Tetragonal Cs2PoBrCl5 from first principles

This crystal was built from Cs2PoBr6 (Fm-3m) by replacing 83.3% of the Br by Cl in an ordered pattern.

Method
The geometry is from r2SCAN (our DFT code, 600 eV cutoff) under symmetry constraints. Single-point runs followed with the hybrid HSE06 (our DFT code). Values from PBEsol (our DFT code) follow a separate relaxation.

Computing times, on virtual CPUs of a shared AMD EPYC server
Method | k-points | One run
r2SCAN (our DFT code) | 4×4×4 | 56 s on 1 CPU
PBEsol (our DFT code) | 4×4×4 | 39 s on 1 CPU
r2SCAN+rVV10 (VASP) | 4×4×4 | not given
HSE06 (our DFT code) | 2×2×2 | 64 s on 1 CPU
One run is the wall time to compute the 9-atom cell from scratch, at fixed geometry with those k-points, plus any analysis of its bands, orbitals and charges, which differs between methods.

The formation energy's elemental references include the Br2 molecule. Spin-orbit coupling splits the 6p bands of Po by 2 eV or more, so the gaps, masses and densities of states of a method without it are rough.

Structure
The crystal is tetragonal (I4mm). Its primitive cell in fractional coordinates:
a, b, c = 7.626, 7.593, 7.593 Å; α, β, γ = 60.29°, 59.85°, 59.85°
Cl 0.7536 0.2464 0.2464
Cl 0.2411 0.7589 0.2437
Cl 0.7563 0.2437 0.7589
Cl 0.2411 0.2437 0.7589
Cl 0.7563 0.7589 0.2437
Br 0.2567 0.7433 0.7433
Cs 0.2483 0.2517 0.2517
Cs 0.7483 0.7517 0.7517
Po 0.9984 0.0016 0.0016

Properties
Property | Method and value
Band gap (eV) | r2SCAN gives 3.41, HSE06 gives 3.89, PBEsol gives 2.99
Formation energy (eV/atom) | r2SCAN gives −1.597, PBEsol gives −1.436
Volume per atom (Å³) | r2SCAN gives 34.54, PBEsol gives 33.22
Mean static permittivity | r2SCAN gives 6.8, PBEsol gives 8.2

In r2SCAN the gap is indirect; the valence edge is mainly Cl p and Br p; the conduction edge is mainly Po p and Cl p. The machine-learned potential PET-MAD-S 1.6+D3(BJ) has no result, as it shrinks the cell's volume by over 3%, and such a cell with this element isn't given.

Stability
At 0 K, r2SCAN finds no imaginary vibration at the zone centre.